Relaxed structures: BaScSi

In BaScSi, one Si atom in 8 was replaced by Al, Sb or Pb. All runs used one cell of 24 atoms, in which the atoms and the lattice relaxed.

BaScSi (P4/nmm), relaxed in PBEsol (Quantum ESPRESSO):
{"group": "P4/nmm", "origin": 2, "cell": {"a": 4.768, "c": 7.374}, "sites": [["Ba", "2c", 0.25, 0.25, 0.3571], ["Sc", "2a", 0.25, 0.75, 0], ["Si", "2c", 0.25, 0.25, 0.8178]]}

Al substituting for Si in BaScSi (P4/nmm), 1 in 8, relaxed in r2SCAN (VASP):
{"group": "I4mm", "cell": {"a": 9.742, "c": 14.994}, "sites": [["Al", "2a", 0, 0, 0.4006], ["Ba", "2a", 0, 0, 0.1729], ["Ba", "2a", 0, 0, 0.6791], ["Ba", "4b", 0, 0.5, 0.1796], ["Ba", "8c", 0.2477, 0.2477, 0.8215], ["Sc", "8d", 0, 0.2503, 0.5008], ["Sc", "8d", 0, 0.2503, 0.0005], ["Si", "2a", 0, 0, 0.9131], ["Si", "4b", 0, 0.5, 0.4124], ["Si", "8c", 0.2494, 0.2494, 0.0897]]}

Al substituting for Si in BaScSi (P4/nmm), 1 in 8, relaxed in PBEsol (Quantum ESPRESSO):
{"group": "I4mm", "cell": {"a": 9.575, "c": 14.847}, "sites": [["Al", "2a", 0, 0, 0.3987], ["Ba", "2a", 0, 0, 0.1733], ["Ba", "2a", 0, 0, 0.6797], ["Ba", "4b", 0, 0.5, 0.1801], ["Ba", "8c", 0.2472, 0.2472, 0.8209], ["Sc", "8d", 0, 0.2502, 0.5008], ["Sc", "8d", 0, 0.2505, 0.0007], ["Si", "2a", 0, 0, 0.9118], ["Si", "4b", 0, 0.5, 0.4106], ["Si", "8c", 0.2496, 0.2496, 0.0913]]}

Sb substituting for Si in BaScSi (P4/nmm), 1 in 8, relaxed in r2SCAN (VASP):
{"group": "I4mm", "cell": {"a": 9.735, "c": 15.053}, "sites": [["Ba", "2a", 0, 0, 0.1659], ["Ba", "2a", 0, 0, 0.6783], ["Ba", "4b", 0, 0.5, 0.1806], ["Ba", "8c", 0.2464, 0.2464, 0.8224], ["Sb", "2a", 0, 0, 0.4011], ["Sc", "8d", 0, 0.2506, 0.9995], ["Sc", "8d", 0, 0.2577, 0.5046], ["Si", "2a", 0, 0, 0.9105], ["Si", "4b", 0, 0.5, 0.4106], ["Si", "8c", 0.2492, 0.2492, 0.0889]]}

Sb substituting for Si in BaScSi (P4/nmm), 1 in 8, relaxed in PBEsol (Quantum ESPRESSO):
{"group": "I4mm", "cell": {"a": 9.572, "c": 14.904}, "sites": [["Ba", "2a", 0, 0, 0.1668], ["Ba", "2a", 0, 0, 0.6779], ["Ba", "4b", 0, 0.5, 0.1807], ["Ba", "8c", 0.2466, 0.2466, 0.8222], ["Sb", "2a", 0, 0, 0.4005], ["Sc", "8d", 0, 0.2505, 0.9993], ["Sc", "8d", 0, 0.2577, 0.5046], ["Si", "2a", 0, 0, 0.9088], ["Si", "4b", 0, 0.5, 0.4087], ["Si", "8c", 0.249, 0.249, 0.0907]]}

Pb substituting for Si in BaScSi (P4/nmm), 1 in 8, relaxed in r2SCAN (VASP):
{"group": "I4mm", "cell": {"a": 9.756, "c": 15.079}, "sites": [["Ba", "2a", 0, 0, 0.1654], ["Ba", "2a", 0, 0, 0.6801], ["Ba", "4b", 0, 0.5, 0.1806], ["Ba", "8c", 0.2458, 0.2458, 0.8218], ["Pb", "2a", 0, 0, 0.3972], ["Sc", "8d", 0, 0.2509, 0.9994], ["Sc", "8d", 0, 0.2566, 0.505], ["Si", "2a", 0, 0, 0.9118], ["Si", "4b", 0, 0.5, 0.4115], ["Si", "8c", 0.2485, 0.2485, 0.0891]]}

Pb substituting for Si in BaScSi (P4/nmm), 1 in 8, relaxed in PBEsol (Quantum ESPRESSO):
{"group": "I4mm", "cell": {"a": 9.592, "c": 14.941}, "sites": [["Ba", "2a", 0, 0, 0.1665], ["Ba", "2a", 0, 0, 0.6794], ["Ba", "4b", 0, 0.5, 0.1809], ["Ba", "8c", 0.2455, 0.2455, 0.8214], ["Pb", "2a", 0, 0, 0.3967], ["Sc", "8d", 0, 0.2509, 0.9995], ["Sc", "8d", 0, 0.257, 0.505], ["Si", "2a", 0, 0, 0.9105], ["Si", "4b", 0, 0.5, 0.4092], ["Si", "8c", 0.2485, 0.2485, 0.0908]]}
